Relaxed structures: KMgSb

Biaxial strain was applied to KMgSb in the (001) plane. Positive strain is tensile. The atoms and the rest of the lattice relaxed, so that the only stress is the imposed one.

KMgSb (P4/nmm), relaxed in PBE (VASP):
{"group": "P4/nmm", "origin": 2, "cell": {"a": 4.842, "c": 8.342}, "sites": [["K", "2c", 0.25, 0.25, 0.3506], ["Mg", "2a", 0.25, 0.75, 0], ["Sb", "2c", 0.25, 0.25, 0.7991]]}

KMgSb (P4/nmm), -1% biaxial strain in the (001) plane, relaxed in PBE (VASP):
{"group": "P4/nmm", "origin": 2, "cell": {"a": 4.793, "c": 8.406}, "sites": [["K", "2c", 0.25, 0.25, 0.3514], ["Mg", "2a", 0.25, 0.75, 0], ["Sb", "2c", 0.25, 0.25, 0.7984]]}

KMgSb (P4/nmm), -2% biaxial strain in the (001) plane, relaxed in PBE (VASP):
{"group": "P4/nmm", "origin": 2, "cell": {"a": 4.745, "c": 8.471}, "sites": [["K", "2c", 0.25, 0.25, 0.3523], ["Mg", "2a", 0.25, 0.75, 0], ["Sb", "2c", 0.25, 0.25, 0.7978]]}

KMgSb (P4/nmm), -3% biaxial strain in the (001) plane, relaxed in PBE (VASP):
{"group": "P4/nmm", "origin": 2, "cell": {"a": 4.696, "c": 8.535}, "sites": [["K", "2c", 0.25, 0.25, 0.3531], ["Mg", "2a", 0.25, 0.75, 0], ["Sb", "2c", 0.25, 0.25, 0.7973]]}

KMgSb (P4/nmm), -3% biaxial strain in the (001) plane, other dimensions held, relaxed in PBE (VASP):
{"group": "P4/nmm", "origin": 2, "cell": {"a": 4.696, "c": 8.342}, "sites": [["K", "2c", 0.25, 0.25, 0.3549], ["Mg", "2a", 0.25, 0.75, 0], ["Sb", "2c", 0.25, 0.25, 0.7947]]}
